Relaxed structures: LiRuSn4

One point defect at a time was put into LiRuSn4: Li-on-Ru antisite; Li-on-Sn antisite. The perfect cell has 24 atoms. Its lattice was held, and the atoms relaxed.

A neutral Li-on-Ru antisite in LiRuSn4 (I4/mcm), 24-atom cell, relaxed in PBE (Quantum ESPRESSO):
{"group": "C222", "cell": {"a": 9.502, "b": 11.301, "c": 9.502}, "sites": [["Li", "2b", 0, 0.5, 0], ["Li", "4g", 0, 0.2519, 0], ["Li", "4h", 0, 0.2489, 0.5], ["Ru", "2a", 0, 0, 0], ["Ru", "2c", 0, 0.5, 0.5], ["Ru", "2d", 0, 0, 0.5], ["Sn", "8l", 0.0865, 0.114, 0.7483], ["Sn", "8l", 0.0944, 0.3849, 0.743], ["Sn", "8l", 0.2432, 0.1142, 0.0921], ["Sn", "8l", 0.249, 0.1143, 0.4118]]}

A neutral Li-on-Sn antisite in LiRuSn4 (I4/mcm), 24-atom cell, relaxed in PBE (Quantum ESPRESSO):
24
Lattice="-3.3596 3.3596 -5.6505 3.3596 -3.3596 -5.6505 -6.7191 -6.7191 0" pbc="T T T"
Sn -5.683 -4.395 -9.834
Sn -1.06 -2.3 -9.734
Ru -3.36 -3.353 -8.461
Ru -0.007 0 -8.461
Sn -4.586 -5.492 -7.194
Sn -1.072 -4.515 -7.189
Sn -7.828 -4.408 -7.213
Sn -5.671 -2.25 -7.213
Sn 1.155 -2.288 -7.189
Sn -2.266 -1.094 -7.197
Li -3.34 -3.358 -5.659
Li -0.001 -0.02 -5.659
Li -10.039 -3.374 -5.644
Li -6.705 -0.04 -5.644
Sn -1.039 -4.451 -4.109
Sn 1.092 -2.321 -4.109
Sn -2.289 -1.071 -4.122
Sn -4.508 -5.57 -3.968
Sn -7.748 -4.432 -4.031
Sn -5.647 -2.33 -4.031
Ru -3.292 -3.326 -2.897
Ru -0.034 -0.068 -2.897
Li -5.632 -4.446 -1.606
Sn -1.07 -2.289 -1.553
